Relaxed structures: Co6ZrSiGe5

A uniaxial stress strained Co6ZrSiGe5 along [1-100]. Positive strain is tensile. The atoms and the rest of the lattice relaxed, so that the only stress is the imposed one.

Co6ZrSiGe5 (P-6m2), +0.5% uniaxial strain along [1-100], relaxed in PBEsol (GPAW):
{"group": "Amm2", "cell": {"a": 7.649, "b": 4.973, "c": 8.667}, "sites": [["Co", "4c", 0.2531, 0, 0.8345], ["Co", "8f", 0.2532, 0.2483, 0.0827], ["Ge", "2a", 0, 0, 0.0002], ["Ge", "2a", 0, 0, 0.6665], ["Ge", "2b", 0.5, 0, 0.6667], ["Ge", "4c", 0.3412, 0, 0.3334], ["Si", "2b", 0.5, 0, 0], ["Zr", "2a", 0, 0, 0.3333]]}

Co6ZrSiGe5 (P-6m2), +1% uniaxial strain along [1-100], relaxed in PBEsol (GPAW):
{"group": "Amm2", "cell": {"a": 7.642, "b": 4.968, "c": 8.71}, "sites": [["Co", "4c", 0.2531, 0, 0.8345], ["Co", "8f", 0.2533, 0.2483, 0.0827], ["Ge", "2a", 0, 0, 0.0004], ["Ge", "2a", 0, 0, 0.6663], ["Ge", "2b", 0.5, 0, 0.6667], ["Ge", "4c", 0.3412, 0, 0.3335], ["Si", "2b", 0.5, 0, 0], ["Zr", "2a", 0, 0, 0.3334]]}

Co6ZrSiGe5 (P-6m2), +1.5% uniaxial strain along [1-100], relaxed in PBEsol (GPAW):
{"group": "Amm2", "cell": {"a": 7.634, "b": 4.962, "c": 8.753}, "sites": [["Co", "4c", 0.2531, 0, 0.8345], ["Co", "8f", 0.2533, 0.2483, 0.0826], ["Ge", "2a", 0, 0, 0.0005], ["Ge", "2a", 0, 0, 0.6662], ["Ge", "2b", 0.5, 0, 0.6667], ["Ge", "4c", 0.3411, 0, 0.3335], ["Si", "2b", 0.5, 0, 0], ["Zr", "2a", 0, 0, 0.3334]]}

Co6ZrSiGe5 (P-6m2), +1.5% uniaxial strain along [1-100], other dimensions held, relaxed in PBEsol (GPAW):
{"group": "Amm2", "cell": {"a": 7.657, "b": 4.979, "c": 8.753}, "sites": [["Co", "4c", 0.2532, 0, 0.8345], ["Co", "8f", 0.2533, 0.2483, 0.0826], ["Ge", "2a", 0, 0, 0.0004], ["Ge", "2a", 0, 0, 0.6663], ["Ge", "2b", 0.5, 0, 0.6667], ["Ge", "4c", 0.3411, 0, 0.3335], ["Si", "2b", 0.5, 0, 0.0001], ["Zr", "2a", 0, 0, 0.3334]]}
